Relaxed structures: VMo2

Films of VMo2 were cut with (001) or (010) faces. Each has the bulk's composition, and bare surfaces. Indices refer to the conventional cell of the ordered crystal (P21/m). On the cubic axes of the simpler crystal in which V and Mo aren't told apart, (001) is of the type {211} and (010) is of the type {110}. The in-plane lattice was held at the bulk's, and all atoms relaxed.

The (001) surface of VMo2 (P21/m), 14.9 Å film, relaxed in r2SCAN:
12
Lattice="2.7084 0 0 0 4.3702 0 0 0 26.6273" pbc="T T F"
Mo 0.37 3.278 6.65
Mo 1.319 1.093 7.744
V 2.295 3.278 8.926
V 0.501 1.093 10.159
Mo 1.39 3.278 11.387
Mo 2.295 1.093 12.665
Mo 0.506 3.278 13.962
Mo 1.411 1.093 15.24
V 2.3 3.278 16.468
V 0.506 1.093 17.701
Mo 1.482 3.278 18.883
Mo 2.431 1.093 19.978

The (001) surface of VMo2 (P21/m), 14.9 Å film, relaxed in PBEsol:
12
Lattice="2.6856 0 0 0 4.343 0 0 0 26.6273" pbc="T T F"
Mo 0.375 3.257 6.684
Mo 1.318 1.086 7.77
V 2.276 3.257 8.956
V 0.492 1.086 10.179
Mo 1.375 3.257 11.395
Mo 2.275 1.086 12.669
Mo 0.502 3.257 13.959
Mo 1.403 1.086 15.232
V 2.285 3.257 16.448
V 0.501 1.086 17.671
Mo 1.46 3.257 18.857
Mo 2.402 1.086 19.943

The (010) surface of VMo2 (P21/m), 10.9 Å film, relaxed in r2SCAN:
15
Lattice="7.5064 -0.0047 0 -0.0184 2.7083 0 0 0 21.6829" pbc="T T F"
Mo 6.86 0.456 6.504
Mo 1.933 1.331 6.538
V 4.357 2.23 6.59
Mo 5.572 1.355 8.649
Mo 0.629 2.259 8.633
V 3.126 0.465 8.657
Mo 6.85 0.465 10.841
Mo 1.906 1.357 10.841
V 4.338 2.255 10.841
V 3.126 0.465 13.026
Mo 5.572 1.355 13.033
Mo 0.629 2.259 13.05
Mo 1.933 1.331 15.144
V 4.357 2.23 15.093
Mo 6.86 0.456 15.179

The (010) surface of VMo2 (P21/m), 10.9 Å film, relaxed in PBEsol:
15
Lattice="7.4654 -0.0021 0 -0.0173 2.6856 0 0 0 21.6829" pbc="T T F"
Mo 6.822 0.456 6.531
Mo 1.919 1.32 6.565
V 4.331 2.219 6.62
Mo 0.627 2.239 8.648
V 3.113 0.456 8.672
Mo 5.543 1.349 8.665
Mo 6.816 0.463 10.841
Mo 1.9 1.34 10.841
V 4.316 2.239 10.841
V 3.113 0.456 13.011
Mo 5.543 1.349 13.018
Mo 0.627 2.239 13.035
Mo 1.919 1.32 15.118
V 4.331 2.219 15.063
Mo 6.822 0.456 15.152
